Relaxed structures: TiPtPd

One point defect at a time was put into TiPtPd: Pd vacancy; Ti-on-Pd antisite; Pt vacancy. The perfect cell has 24 atoms. Its lattice was held, and the atoms relaxed.

TiPtPd (Pnma), relaxed in r2SCAN:
{"group": "Pnma", "cell": {"a": 5.013, "b": 4.424, "c": 8.221}, "sites": [["Pd", "4c", 0.1401, 0.25, 0.82], ["Pt", "4c", 0.164, 0.25, 0.4758], ["Ti", "4c", 0.1708, 0.25, 0.1412]]}

A neutral Pd vacancy in TiPtPd (Pnma), 24-atom cell, relaxed in r2SCAN:
23
Lattice="-5.0132 4.4242 0 5.0132 4.4242 0 0 -4.4242 -8.221" pbc="T T T"
Pt -3.32 -1.122 -7.976
Pt 1.693 -1.09 -7.976
Ti -0.838 -1.123 -7.084
Ti -0.838 3.335 -7.084
Pd -4.255 1.106 -6.699
Pd 0.614 1.106 -6.666
Pd 3.206 1.106 -5.618
Ti 1.649 -1.135 -5.241
Ti 1.649 3.347 -5.241
Pt -0.879 -1.033 -4.387
Pt -0.879 3.245 -4.387
Pt 0.825 1.106 -3.895
Pt 0.815 5.53 -3.928
Ti -1.67 1.106 -3.046
Ti -1.651 5.53 -2.969
Pd -3.192 3.314 -2.612
Pd 1.821 3.323 -2.612
Pd 4.333 3.282 -1.508
Pd -0.681 3.354 -1.508
Ti 0.864 1.106 -1.143
Ti 0.845 5.53 -1.108
Pt 3.348 5.53 -0.264
Pt -1.699 5.53 -0.134

A neutral Pd vacancy in TiPtPd (Pnma), 24-atom cell, relaxed in PBEsol:
23
Lattice="-4.9294 4.4047 0 4.9294 4.4047 0 0 -4.4047 -8.2152" pbc="T T T"
Pt -3.263 -1.109 -8.028
Pt 1.667 -1.094 -8.028
Ti -0.808 -1.114 -7.039
Ti -0.808 3.316 -7.039
Pd -4.135 1.101 -6.715
Pd 0.686 1.101 -6.703
Pd 3.208 1.101 -5.579
Ti 1.639 -1.126 -5.272
Ti 1.639 3.328 -5.272
Pt -0.856 -1.035 -4.328
Pt -0.856 3.237 -4.328
Pt 0.808 1.101 -3.955
Pt 0.793 5.506 -3.966
Ti -1.655 1.101 -2.996
Ti -1.638 5.506 -2.932
Pd -3.196 3.301 -2.643
Pd 1.733 3.306 -2.643
Pd -0.727 3.328 -1.474
Pd 4.203 3.279 -1.474
Ti 0.834 1.101 -1.174
Ti 0.826 5.506 -1.147
Pt 3.292 5.506 -0.193
Pt -1.657 5.506 -0.089

A neutral Ti-on-Pd antisite in TiPtPd (Pnma), 24-atom cell, relaxed in r2SCAN:
24
Lattice="-5.0132 4.4242 0 5.0132 4.4242 0 0 -4.4242 -8.221" pbc="T T T"
Pt -3.284 -1.102 -8.042
Pt 1.729 -1.11 -8.042
Ti -0.777 -1.258 -7.136
Ti -0.777 3.47 -7.136
Pd 0.765 1.106 -6.764
Pd -4.089 1.106 -6.679
Ti -1.531 1.106 -5.611
Pd 3.272 1.106 -5.597
Ti 1.564 -1.022 -5.244
Ti 1.564 3.234 -5.244
Pt -0.954 -1.027 -4.342
Pt -0.954 3.239 -4.342
Pt 0.742 1.106 -3.905
Pt 0.786 5.53 -3.948
Ti -1.684 5.53 -2.957
Ti -1.764 1.106 -2.826
Pd -3.273 3.335 -2.636
Pd 1.74 3.301 -2.636
Pd 4.259 3.28 -1.51
Pd -0.754 3.356 -1.51
Ti 0.804 5.53 -1.162
Ti 0.893 1.106 -1.139
Pt 3.345 5.53 -0.222
Pt -1.62 5.53 -0.021

A neutral Ti-on-Pd antisite in TiPtPd (Pnma), 24-atom cell, relaxed in PBEsol:
24
Lattice="-4.9294 4.4047 0 4.9294 4.4047 0 0 -4.4047 -8.2152" pbc="T T T"
Pt -3.244 -1.098 -8.074
Pt 1.686 -1.104 -8.074
Ti -0.777 -1.239 -7.09
Ti -0.777 3.441 -7.09
Pd 0.769 1.101 -6.774
Pd -4.027 1.101 -6.71
Ti -1.499 1.101 -5.583
Pd 3.238 1.101 -5.565
Ti 1.565 -1.027 -5.277
Ti 1.565 3.229 -5.277
Pt -0.913 -1.033 -4.289
Pt -0.913 3.235 -4.289
Pt 0.795 5.506 -3.99
Pt 0.758 1.101 -3.942
Ti -1.654 5.506 -2.92
Ti -1.723 1.101 -2.813
Pd -3.248 3.314 -2.656
Pd 1.681 3.293 -2.656
Pd -0.77 3.334 -1.478
Pd 4.159 3.273 -1.478
Ti 0.859 1.101 -1.173
Ti 0.79 5.506 -1.191
Pt 3.284 5.506 -0.183
Pt -1.606 5.506 -0.012

A neutral Pt vacancy in TiPtPd (Pnma), 24-atom cell, relaxed in r2SCAN:
23
Lattice="-5.0132 4.4242 0 5.0132 4.4242 0 0 -4.4242 -8.221" pbc="T T T"
Pt -3.263 -1.118 -8.034
Pt 1.75 -1.094 -8.034
Ti -0.839 -1.102 -7.054
Ti -0.839 3.314 -7.054
Pd -4.311 1.106 -6.77
Pd 0.703 1.106 -6.753
Pd 3.214 1.106 -5.675
Pd -1.802 1.106 -5.618
Ti 1.649 -1.102 -5.268
Ti 1.649 3.314 -5.268
Pt -0.84 -1.109 -4.293
Pt -0.84 3.321 -4.293
Pt 0.843 1.106 -3.939
Pt 0.791 5.53 -3.916
Ti -1.657 1.106 -3.02
Ti -1.664 5.53 -2.976
Pd -3.258 3.301 -2.609
Pd 1.755 3.335 -2.609
Pd -0.785 3.107 -1.391
Pd 4.229 3.529 -1.391
Ti 0.885 1.106 -1.151
Ti 0.901 5.53 -1.099
Pt -1.599 5.53 -0.283

A neutral Pt vacancy in TiPtPd (Pnma), 24-atom cell, relaxed in PBEsol:
23
Lattice="-4.9294 4.4047 0 4.9294 4.4047 0 0 -4.4047 -8.2152" pbc="T T T"
Pt -3.222 -1.114 -8.068
Pt 1.708 -1.088 -8.068
Ti -0.819 -1.104 -7.028
Ti -0.819 3.306 -7.028
Pd -4.194 1.101 -6.777
Pd 0.736 1.101 -6.766
Pd -1.725 1.101 -5.584
Pd 3.197 1.101 -5.634
Ti 1.631 -1.096 -5.294
Ti 1.631 3.299 -5.294
Pt -0.825 -1.104 -4.254
Pt -0.825 3.306 -4.254
Pt 0.825 1.101 -3.968
Pt 0.783 5.506 -3.95
Ti -1.643 1.101 -2.985
Ti -1.641 5.506 -2.932
Pd -3.235 3.294 -2.631
Pd 1.695 3.313 -2.631
Pd -0.798 3.132 -1.385
Pd 4.132 3.475 -1.385
Ti 0.847 1.101 -1.17
Ti 0.876 5.506 -1.12
Pt -1.591 5.506 -0.225
